Relaxed structures: HfTaVC2

Films of HfTaVC2 with (11-20) faces were cut to different thicknesses. Each has the bulk's composition, and bare surfaces. The in-plane lattice was held at the bulk's, and all atoms relaxed.

HfTaVC2 (R3m), relaxed in r2SCAN+D3(BJ)-ATM:
{"group": "R3m", "cell": {"a": 3.121, "c": 22.041}, "sites": [["C", "3a", 0, 0, 0.3855], ["C", "3a", 0, 0, 0.6121], ["Hf", "3a", 0, 0, 0.7766], ["Ta", "3a", 0, 0, 0.2266], ["V", "3a", 0, 0, 0.9992]]}

The (11-20) surface of HfTaVC2 (R3m), 4.7 Å film, relaxed in r2SCAN:
15
Lattice="7.5819 0.0004 0 -1.2915 5.2632 0 0 0 16.1082" pbc="T T F"
C 6.106 0.766 6.491
Hf 2.042 1.217 6.464
C 0.121 4.462 6.495
Ta 4.289 4.107 6.618
V 6.915 2.652 6.771
Ta 4.706 1.268 8.054
C 0.724 1.959 8.054
C 5.578 3.248 8.054
Hf 1.643 3.994 8.054
V -1.272 5.233 8.054
V 6.915 2.652 9.337
Ta 4.289 4.107 9.49
C 6.106 0.766 9.617
Hf 2.042 1.217 9.644
C 0.121 4.462 9.613

The (11-20) surface of HfTaVC2 (R3m), 4.7 Å film, relaxed in PBEsol:
15
Lattice="7.5308 0.0006 0 -1.2827 5.2272 0 0 0 16.1082" pbc="T T F"
C 6.069 0.741 6.512
Hf 2.04 1.231 6.475
C 0.113 4.448 6.515
Ta 4.249 4.049 6.623
V 6.867 2.632 6.768
Ta 4.68 1.268 8.054
C 0.71 1.946 8.054
C 5.547 3.236 8.054
Hf 1.626 3.969 8.054
V -1.254 5.202 8.054
V 6.867 2.632 9.341
Ta 4.249 4.049 9.486
C 6.069 0.741 9.597
Hf 2.04 1.231 9.633
C 0.113 4.448 9.594

The (11-20) surface of HfTaVC2 (R3m), 4.7 Å film, relaxed in r2SCAN+D3(BJ)-ATM:
15
Lattice="7.5651 0.001 0 -1.2883 5.25 0 0 0 16.1082" pbc="T T F"
C 6.091 0.762 6.492
Hf 2.039 1.22 6.461
C 0.122 4.451 6.494
Ta 4.278 4.09 6.614
V 6.9 2.646 6.77
Ta 4.691 1.265 8.054
C 0.723 1.955 8.054
C 5.564 3.241 8.054
Hf 1.644 3.987 8.054
V -1.27 5.221 8.054
V 6.9 2.646 9.338
Ta 4.278 4.09 9.495
C 6.091 0.762 9.616
Hf 2.039 1.22 9.647
C 0.122 4.451 9.614

The (11-20) surface of HfTaVC2 (R3m), 6.2 Å film, relaxed in r2SCAN:
20
Lattice="7.5819 0.0004 0 -1.2915 5.2632 0 0 0 17.6623" pbc="T T F"
C 6.168 0.787 6.441
Hf 1.965 1.229 6.418
C 0.025 4.458 6.476
Ta 4.397 4.106 6.561
V 6.879 2.668 6.799
Ta 4.784 1.208 8
C 0.756 1.955 8.041
Hf 1.596 4.018 7.97
C 5.513 3.27 8.108
V -1.277 5.25 8.191
V -0.631 2.618 9.471
C 6.159 0.638 9.555
C 0.11 4.587 9.621
Hf 2.242 1.387 9.692
Ta 4.138 3.84 9.662
V 7.525 0.036 10.864
Ta 5.043 1.474 11.101
C 0.67 1.827 11.186
C 5.522 3.419 11.221
Hf 1.319 3.861 11.244

The (11-20) surface of HfTaVC2 (R3m), 6.2 Å film, relaxed in PBEsol:
20
Lattice="7.5308 0.0006 0 -1.2827 5.2272 0 0 0 17.6623" pbc="T T F"
Hf 1.964 1.243 6.434
C 6.132 0.75 6.479
C 0.025 4.441 6.5
Ta 4.333 4.044 6.579
V 6.845 2.645 6.805
Ta 4.754 1.212 8.013
Hf 1.58 4.003 7.986
C 0.746 1.952 8.055
C 5.489 3.248 8.112
V -1.269 5.215 8.172
V -0.627 2.601 9.491
C 6.13 0.635 9.551
Ta 4.112 3.826 9.649
C 0.105 4.566 9.607
Hf 2.221 1.39 9.677
V 7.486 0.031 10.857
Ta 4.975 1.43 11.083
C 0.667 1.828 11.162
C 5.49 3.363 11.184
Hf 1.323 3.856 11.228

The (11-20) surface of HfTaVC2 (R3m), 6.2 Å film, relaxed in r2SCAN+D3(BJ)-ATM:
20
Lattice="7.5651 0.001 0 -1.2883 5.25 0 0 0 17.6623" pbc="T T F"
C 6.15 0.782 6.445
Hf 1.967 1.232 6.419
C 0.029 4.448 6.477
Ta 4.382 4.088 6.561
V 6.866 2.661 6.799
Ta 4.768 1.208 8
C 0.755 1.951 8.042
Hf 1.596 4.01 7.972
C 5.501 3.263 8.109
V -1.274 5.236 8.189
V -0.63 2.612 9.473
C 6.146 0.638 9.553
C 0.111 4.576 9.62
Hf 2.24 1.385 9.691
Ta 4.123 3.833 9.662
V 7.51 0.036 10.864
Ta 5.026 1.463 11.101
C 0.673 1.823 11.185
C 5.506 3.407 11.217
Hf 1.323 3.857 11.243

The (11-20) surface of HfTaVC2 (R3m), 7.8 Å film, relaxed in r2SCAN:
25
Lattice="7.5819 0.0004 0 -1.2915 5.2632 0 0 0 19.2164" pbc="T T F"
Hf 2.044 1.242 6.425
C 6.135 0.76 6.504
C 0.039 4.497 6.523
Ta 4.331 4.082 6.579
V 6.887 2.653 6.83
Ta 4.758 1.234 8.029
C 0.721 1.988 8.005
Hf 1.613 4.029 7.982
C 5.551 3.23 8.087
V -1.275 5.238 8.086
C 6.141 0.654 9.608
Hf 2.134 1.372 9.608
V 6.922 2.645 9.608
Ta 4.213 3.894 9.608
C 0.112 4.588 9.608
C 5.551 3.23 11.129
V -1.275 5.238 11.13
Ta 4.758 1.234 11.187
C 0.721 1.988 11.211
Hf 1.613 4.029 11.235
V 6.887 2.653 12.386
Ta 4.331 4.082 12.638
C 6.135 0.76 12.713
C 0.039 4.497 12.693
Hf 2.044 1.242 12.791

The (11-20) surface of HfTaVC2 (R3m), 7.8 Å film, relaxed in PBEsol:
25
Lattice="7.5308 0.0006 0 -1.2827 5.2272 0 0 0 19.2164" pbc="T T F"
Hf 2.021 1.249 6.443
C 6.114 0.735 6.533
C 0.028 4.469 6.541
Ta 4.301 4.027 6.593
V 6.846 2.631 6.84
Ta 4.729 1.228 8.037
C 0.715 1.976 8.033
Hf 1.593 4.009 7.992
C 5.517 3.217 8.105
V -1.27 5.209 8.113
C 6.108 0.65 9.608
Hf 2.133 1.373 9.608
V 6.876 2.625 9.608
Ta 4.171 3.868 9.608
C 0.11 4.564 9.608
C 5.517 3.217 11.111
V -1.27 5.209 11.103
Ta 4.729 1.228 11.18
C 0.715 1.976 11.183
Hf 1.593 4.009 11.224
V 6.846 2.631 12.376
Ta 4.301 4.027 12.623
C 6.114 0.735 12.684
C 0.028 4.469 12.676
Hf 2.021 1.249 12.774

The (11-20) surface of HfTaVC2 (R3m), 7.8 Å film, relaxed in r2SCAN+D3(BJ)-ATM:
25
Lattice="7.5651 0.001 0 -1.2883 5.25 0 0 0 19.2164" pbc="T T F"
Hf 2.04 1.242 6.427
C 6.123 0.758 6.506
C 0.037 4.486 6.525
Ta 4.323 4.067 6.578
V 6.873 2.647 6.833
Ta 4.744 1.231 8.031
C 0.721 1.983 8.01
Hf 1.611 4.02 7.984
C 5.538 3.224 8.091
V -1.272 5.226 8.093
C 6.129 0.651 9.608
Hf 2.134 1.371 9.608
V 6.908 2.639 9.608
Ta 4.198 3.882 9.608
C 0.112 4.578 9.608
C 5.538 3.224 11.125
V -1.272 5.226 11.124
Ta 4.744 1.231 11.186
C 0.721 1.983 11.207
Hf 1.611 4.02 11.233
V 6.873 2.647 12.383
Ta 4.323 4.067 12.638
C 6.123 0.758 12.71
C 0.037 4.486 12.692
Hf 2.04 1.242 12.79

The (11-20) surface of HfTaVC2 (R3m), 9.3 Å film, relaxed in r2SCAN:
30
Lattice="7.5819 0.0004 0 -1.2915 5.2632 0 0 0 20.7705" pbc="T T F"
Hf 1.953 1.248 6.393
C 6.17 0.777 6.464
C 0.006 4.478 6.476
Ta 4.397 4.092 6.558
V 6.881 2.663 6.804
Hf 1.608 4.044 7.937
Ta 4.77 1.214 8.001
C 0.718 1.995 8.029
C 5.544 3.233 8.103
V 6.291 5.247 8.163
C 6.173 0.623 9.585
Hf 2.149 1.405 9.61
V 6.933 2.627 9.56
Ta 4.216 3.852 9.627
C 0.096 4.61 9.58
Ta 4.862 1.22 11.144
C 0.741 1.978 11.19
C 5.527 3.255 11.185
Hf 1.503 4.037 11.16
V 6.287 5.259 11.21
V 6.937 2.616 12.607
C 6.19 0.602 12.667
C 0.073 4.626 12.741
Hf 2.253 1.413 12.833
Ta 4.124 3.846 12.77
V 7.527 0.031 13.967
Ta 5.042 1.461 14.213
C 0.651 1.846 14.294
C 5.525 3.408 14.306
Hf 1.307 3.88 14.378

The (11-20) surface of HfTaVC2 (R3m), 9.3 Å film, relaxed in PBEsol:
30
Lattice="7.5308 0.0006 0 -1.2827 5.2272 0 0 0 20.7705" pbc="T T F"
Hf 1.951 1.259 6.42
C 6.135 0.739 6.508
C 0.005 4.456 6.504
Ta 4.343 4.026 6.586
V 6.841 2.636 6.814
Ta 4.742 1.212 8.023
Hf 1.585 4.024 7.961
C 0.71 1.985 8.053
C 5.516 3.217 8.12
V 6.248 5.216 8.165
C 6.141 0.623 9.593
Hf 2.136 1.402 9.61
V 6.886 2.611 9.572
Ta 4.187 3.831 9.63
C 0.091 4.584 9.586
Ta 4.828 1.218 11.141
C 0.732 1.97 11.184
C 5.499 3.237 11.178
Hf 1.494 4.016 11.16
V 6.244 5.225 11.198
V 6.889 2.603 12.605
C 6.157 0.603 12.651
Ta 4.1 3.825 12.748
C 0.069 4.599 12.717
Hf 2.227 1.411 12.81
V 7.482 0.023 13.957
Ta 4.984 1.413 14.184
C 0.647 1.842 14.267
C 5.494 3.353 14.262
Hf 1.31 3.873 14.351

The (11-20) surface of HfTaVC2 (R3m), 9.3 Å film, relaxed in r2SCAN+D3(BJ)-ATM:
30
Lattice="7.5651 0.001 0 -1.2883 5.25 0 0 0 20.7705" pbc="T T F"
Hf 1.955 1.249 6.398
C 6.155 0.773 6.47
C 0.006 4.467 6.48
Ta 4.383 4.076 6.562
V 6.867 2.655 6.808
Hf 1.606 4.036 7.943
Ta 4.756 1.212 8.006
C 0.717 1.99 8.034
C 5.533 3.226 8.108
V 6.278 5.235 8.168
C 6.161 0.622 9.587
Hf 2.148 1.404 9.612
V 6.917 2.621 9.564
Ta 4.203 3.842 9.629
C 0.095 4.6 9.582
Ta 4.847 1.217 11.142
C 0.739 1.975 11.189
C 5.517 3.247 11.183
Hf 1.504 4.029 11.159
V 6.273 5.246 11.206
V 6.922 2.61 12.603
C 6.177 0.601 12.662
C 0.073 4.615 12.737
Hf 2.25 1.411 12.827
Ta 4.112 3.837 12.765
V 7.511 0.03 13.962
Ta 5.027 1.451 14.208
C 0.65 1.842 14.291
C 5.511 3.398 14.301
Hf 1.311 3.874 14.372
